Relaxed structures: InGaNSb

Films of InGaNSb with (11-20) faces were cut to different thicknesses. Each has the bulk's composition, and bare surfaces. Indices refer to the conventional cell of the ordered crystal (R3m). The in-plane lattice was held at the bulk's, and all atoms relaxed.

InGaNSb (R3m), relaxed in PBEsol (Quantum ESPRESSO):
{"group": "R3m", "cell": {"a": 3.87, "c": 19.758}, "sites": [["Ga", "3a", 0, 0, 0.0227], ["In", "3a", 0, 0, 0.481], ["N", "3a", 0, 0, 0.1205], ["Sb", "3a", 0, 0, 0.6258]]}

The (11-20) surface of InGaNSb (R3m), 5.8 Å film, relaxed in PBEsol (Quantum ESPRESSO):
12
Lattice="6.9542 0.0023 0 -2.1558 6.3468 0 0 0 16.8771" pbc="T T F"
Sb 6.003 0.708 5.997
Ga -0.657 3.208 6.664
N 0.994 4.044 6.755
In 1.253 6.126 6.886
Ga 0.199 0.338 8.439
N 2.123 0.835 8.439
In 2.007 3.075 8.439
Sb 4.598 4.087 8.439
In 1.253 6.126 9.991
N 0.994 4.044 10.122
Ga -0.657 3.208 10.213
Sb 6.003 0.708 10.881

The (11-20) surface of InGaNSb (R3m), 7.8 Å film, relaxed in PBEsol (Quantum ESPRESSO):
16
Lattice="6.9542 0.0023 0 -2.1558 6.3468 0 0 0 18.8156" pbc="T T F"
Sb 5.971 0.755 5.785
Ga -0.638 3.147 6.799
N 0.982 4.053 6.987
In 1.394 6.135 7.044
Ga 0.275 0.252 8.104
N 2.134 0.796 8.389
In 2.009 3.027 8.538
Sb 4.668 4.057 8.581
Sb 5.746 0.884 10.234
In 0.931 6.201 10.277
N 1.056 3.969 10.427
Ga -0.803 3.425 10.712
N 2.06 0.879 11.828
In 2.472 2.962 11.771
Ga -1.716 6.321 12.016
Sb 4.893 3.928 13.031
